Crystal record: InGaSe2Te2 (P1)

InGaSe2Te2 was derived from GaSeS (P1) by replacing S by Te, then replacing 50% of the Ga by In in an ordered pattern.

Structure relaxed by HSE06 in our DFT code. Also run on that structure: r2SCAN+rVV10+SOC (our DFT code). Relaxed separately: r2SCAN (our DFT code).

Computing times, on virtual CPUs of a shared Intel Xeon server
Method | k-points | One run
HSE06 (our DFT code) | 4×4×4 | 2.3 min on 6 CPUs
HSE06 (VASP) | 2×2×2 | not given
r2SCAN (our DFT code) | 4×4×4 | 2.5 min on 2 CPUs
mBEEF (VASP) | 4×4×4 | not given
r2SCAN+rVV10+SOC (our DFT code) | 4×4×4 | 4 min on 6 CPUs
HSEsol (our DFT code) | 2×2×2 | 2.3 min on 1 CPU
One run is the wall time to compute the 12-atom cell from scratch, at fixed geometry with those k-points, plus any analysis of its bands, orbitals and charges, which differs between methods. Semilocal runs correct the energies, forces and stresses of HSE06 (VASP) and HSEsol (our DFT code) for a coarse k-mesh, and a single run's time leaves them out.

The crystal is triclinic (P1). Its primitive cell in extended XYZ format, in Å:
12
Lattice="-3.1914 6.5187 0.0646 -5.0437 -5.812 0.4361 -0.2655 -3.7592 7.1494" pbc="T T T"
Te -3.445 -2.119 1.047
Te -2.525 3.846 0.675
Te -2.72 -3.425 5.61
Te -6.726 -3.173 5.925
In -0.278 0.021 0.223
In -6.823 -0.367 5.576
Ga -4.337 0.361 0.315
Ga -2.752 -0.772 5.252
Se -5.839 -6.342 4.263
Se -4.719 -0.153 4.047
Se -3.865 2.062 1.97
Se -4.792 -3.894 2.354

At 0 K, the machine-learned potential PET-MAD-S 1.6+D3(BJ) finds no imaginary vibration at the zone centre.

Property | HSE06 | r2SCAN | r2SCAN+rVV10+SOC
Band gap (eV) | 1.43 | 0.97 | 0.90
Volume per atom (Å³) | 30.23 | 30.02 | n/a
Harmonic-mean electron mass (m_e) | 0.240 | 0.228 | 0.229
Harmonic-mean hole mass (m_e) | n/a | n/a | 0.41

In HSE06 the gap is nearly direct in this ordered cell. PBEsol in our DFT code disagrees on the band gap, giving 0.54 eV.